Crystal record: Tl2VSiO5 (P4/nmm)

The starting structure is that of Li2TiSiO5 (P4/nmm), with Ti replaced by V, and Li replaced by Tl.

VASP relaxed the atoms and the lattice in PBE+U, with PBE PAW potentials (O, Si, V_pv, Tl_d), a 520 eV cutoff, Gaussian smearing of 0.05 eV, U = 3.25 eV on V d and 4×4×4 k-points along the computed cell's own vectors. r2SCAN was run once at that geometry, with no U, from the same starting spins. The spins are collinear and spin–orbit coupling is left out, so no moment has an orbital part. An atom's moment is the part within a sphere round it, so the atoms' moments needn't add up to the cell's. In a test, such moments on V to Ni lay typically 0.2 to 0.4 μB from measured ordered moments. In a test, a search of spin orders like the one below ended with antiparallel spins for three in four known antiferromagnets, and with parallel ones for seven in eight ferromagnets.

Computing times, on virtual CPUs of a shared Intel Xeon server
Method | k-points | Work | Runs | Total CPU time
PBE+U (VASP) | 4×4×4 | 1 cell of 18 atoms, relaxed | 5 | 81 min
r2SCAN (VASP) | 4×4×4 | 1 cell of 18 atoms, fixed geometry | 1 | 32 min
A total includes any relaxation, mostly from another method's geometry, and further runs for band edges, spin states, other properties or references, whose cells and meshes can differ.

A machine-learned potential finds that the relaxed structure, once disturbed, distorts and gains about 57 meV per atom or more. The atoms moved far, or the cell changed much in shape, as it relaxed. So its bonds may not be those of the starting structure. In a metal, r2SCAN tends to overstate moments. The PBE+U formation energy is against the pure elements, each relaxed by the same method but with no U on V. It includes the fitted corrections of Wang et al. (2021) that the Materials Project uses: −0.687 eV for each O and −1.700 eV for each V. In a test on known compounds, such values lay typically 0.05 eV per atom from measured enthalpies, and over 0.18 in one case of ten. It doesn't show whether the crystal is stable against other compounds.

The crystal is tetragonal, P4/nmm (No. 129, origin choice 1), with a = 6.592 Å, c = 6.324 Å. These and the sites are of the conventional cell, and the computed one has 18 atoms.

Element | Site | Position | Spin moment in PBE+U (μB) | Spin moment in r2SCAN (μB)
O | 2c | 1/2, 0, 0.2173 | −0.09 | −0.11
O | 8i | 0, 0.2080, 0.1478 | 0.00 | 0.00
Si | 2a | 0, 0, 0 | 0.00 | 0.00
V | 2c | 0, 1/2, 0.0487 | 1.04 | 1.00
Tl | 4e | 1/4, 1/4, 1/2 | 0.00 | 0.00

Net spin moment of the 18-atom cell: PBE+U gives 2.00 μB, r2SCAN gives 1.94 μB
Formation energy: PBE+U gives −2.155 eV/atom
Volume: PBE+U gives 15.27 Å³ per atom

In PBE+U the state given has parallel spins, and no gap or one of under 0.1 eV. Its spins started with sizes of 3 μB on V. The crystal was first relaxed from a start with parallel spins, and one other pattern of signs was then tried at that geometry. The first state is the one given. The other had antiparallel spins that cancel, and lay within 1 meV per atom of V of it, above or below. So small a difference leaves the true order open. The relaxation kept the symmetry of the atoms and their starting spins. Any distortions of under 0.02 Å were then averaged out.